Relaxed structures: Sr2HfZrO6

In Sr2HfZrO6 at 12 GPa, every Sr atom was replaced by Mg, Ba or Pb. Each began in the structure of Sr2HfZrO6, and the atoms and the lattice relaxed at 12 GPa within its symmetry.

Mg2HfZrO6 (Amm2), at 12 GPa, relaxed in PBE (VASP):
{"group": "Amm2", "cell": {"a": 7.737, "b": 5.564, "c": 6.062}, "sites": [["Hf", "2a", 0, 0, 0.4965], ["Mg", "4c", 0.2496, 0, 0.8733], ["O", "4c", 0.2491, 0, 0.5552], ["O", "4d", 0, 0.2185, 0.8024], ["O", "4e", 0.5, 0.2158, 0.803], ["Zr", "2b", 0.5, 0, 0.4933]]}

Ba2HfZrO6 (P4/mmm), at 12 GPa, relaxed in PBE (VASP):
{"group": "P4/mmm", "cell": {"a": 4.117, "c": 8.237}, "sites": [["Ba", "2g", 0, 0, 0.2492], ["Hf", "1c", 0.5, 0.5, 0], ["O", "2e", 0, 0.5, 0.5], ["O", "2f", 0, 0.5, 0], ["O", "2h", 0.5, 0.5, 0.2485], ["Zr", "1d", 0.5, 0.5, 0.5]]}

Pb2HfZrO6 (Amm2), at 12 GPa, relaxed in PBE (VASP):
{"group": "Amm2", "cell": {"a": 8.121, "b": 5.783, "c": 5.827}, "sites": [["Hf", "2a", 0, 0, 0.4937], ["O", "4c", 0.2486, 0, 0.537], ["O", "4d", 0, 0.2359, 0.7725], ["O", "4e", 0.5, 0.2324, 0.7753], ["Pb", "4c", 0.2491, 0, 0.9517], ["Zr", "2b", 0.5, 0, 0.4913]]}
